Relaxed structures: LaCu2Si2

In LaCu2Si2, one Cu atom in 10 was replaced by Co, Zn or Pt. All runs used one cell of 25 atoms, in which the atoms and the lattice relaxed.

LaCu2Si2 (I4/mmm), relaxed in PBE:
{"group": "I4/mmm", "cell": {"a": 4.164, "c": 9.934}, "sites": [["Cu", "4d", 0, 0.5, 0.25], ["La", "2a", 0, 0, 0], ["Si", "4e", 0, 0, 0.3771]]}

Co substituting for Cu in LaCu2Si2 (I4/mmm), 1 in 10, relaxed in PBE:
{"group": "I-4", "cell": {"a": 9.306, "c": 9.884}, "sites": [["Co", "2d", 0, 0.5, 0.75], ["Cu", "2c", 0, 0.5, 0.25], ["Cu", "8g", 0.0994, 0.2027, 0.7493], ["Cu", "8g", 0.1044, 0.1992, 0.2509], ["La", "2b", 0, 0, 0.5], ["La", "8g", 0.1007, 0.7008, 0.0018], ["Si", "4e", 0, 0, 0.1242], ["Si", "8g", 0.0956, 0.6909, 0.6262], ["Si", "8g", 0.0991, 0.7016, 0.3774]]}

Co substituting for Cu in LaCu2Si2 (I4/mmm), 1 in 10, relaxed in r2SCAN:
{"group": "I-4", "cell": {"a": 9.279, "c": 9.829}, "sites": [["Co", "2d", 0, 0.5, 0.75], ["Cu", "2c", 0, 0.5, 0.25], ["Cu", "8g", 0.0993, 0.2034, 0.7493], ["Cu", "8g", 0.105, 0.1991, 0.2509], ["La", "2b", 0, 0, 0.5], ["La", "8g", 0.1008, 0.7009, 0.0023], ["Si", "4e", 0, 0, 0.1251], ["Si", "8g", 0.0955, 0.6907, 0.6269], ["Si", "8g", 0.099, 0.7018, 0.3764]]}

Zn substituting for Cu in LaCu2Si2 (I4/mmm), 1 in 10, relaxed in PBE:
{"group": "I-4", "cell": {"a": 9.312, "c": 10.003}, "sites": [["Cu", "2c", 0, 0.5, 0.25], ["Cu", "8g", 0.0991, 0.1995, 0.2492], ["Cu", "8g", 0.0998, 0.1996, 0.7502], ["La", "2b", 0, 0, 0.5], ["La", "8g", 0.0996, 0.7002, 0.0011], ["Si", "4e", 0, 0, 0.1219], ["Si", "8g", 0.1003, 0.6997, 0.3759], ["Si", "8g", 0.1023, 0.705, 0.6194], ["Zn", "2d", 0, 0.5, 0.75]]}

Zn substituting for Cu in LaCu2Si2 (I4/mmm), 1 in 10, relaxed in r2SCAN:
{"group": "I-4", "cell": {"a": 9.289, "c": 9.941}, "sites": [["Cu", "2c", 0, 0.5, 0.25], ["Cu", "8g", 0.0991, 0.1996, 0.2493], ["Cu", "8g", 0.1, 0.1994, 0.7502], ["La", "2b", 0, 0, 0.5], ["La", "8g", 0.0996, 0.7003, 0.0011], ["Si", "4e", 0, 0, 0.1226], ["Si", "8g", 0.1003, 0.6997, 0.3753], ["Si", "8g", 0.1022, 0.7049, 0.6202], ["Zn", "2d", 0, 0.5, 0.75]]}

Pt substituting for Cu in LaCu2Si2 (I4/mmm), 1 in 10, relaxed in PBE:
{"group": "I-4", "cell": {"a": 9.333, "c": 9.972}, "sites": [["Cu", "2c", 0, 0.5, 0.25], ["Cu", "8g", 0.1, 0.2, 0.7494], ["Cu", "8g", 0.1014, 0.1996, 0.2503], ["La", "2b", 0, 0, 0.5], ["La", "8g", 0.1004, 0.7012, 0.0027], ["Pt", "2d", 0, 0.5, 0.75], ["Si", "4e", 0, 0, 0.1233], ["Si", "8g", 0.1, 0.7007, 0.3769], ["Si", "8g", 0.1004, 0.7009, 0.6216]]}

Pt substituting for Cu in LaCu2Si2 (I4/mmm), 1 in 10, relaxed in r2SCAN:
{"group": "I-4", "cell": {"a": 9.311, "c": 9.906}, "sites": [["Cu", "2c", 0, 0.5, 0.25], ["Cu", "8g", 0.1, 0.2002, 0.7493], ["Cu", "8g", 0.1016, 0.1995, 0.2504], ["La", "2b", 0, 0, 0.5], ["La", "8g", 0.1004, 0.7013, 0.003], ["Pt", "2d", 0, 0.5, 0.75], ["Si", "4e", 0, 0, 0.1243], ["Si", "8g", 0.1001, 0.7007, 0.376], ["Si", "8g", 0.1004, 0.7007, 0.6225]]}
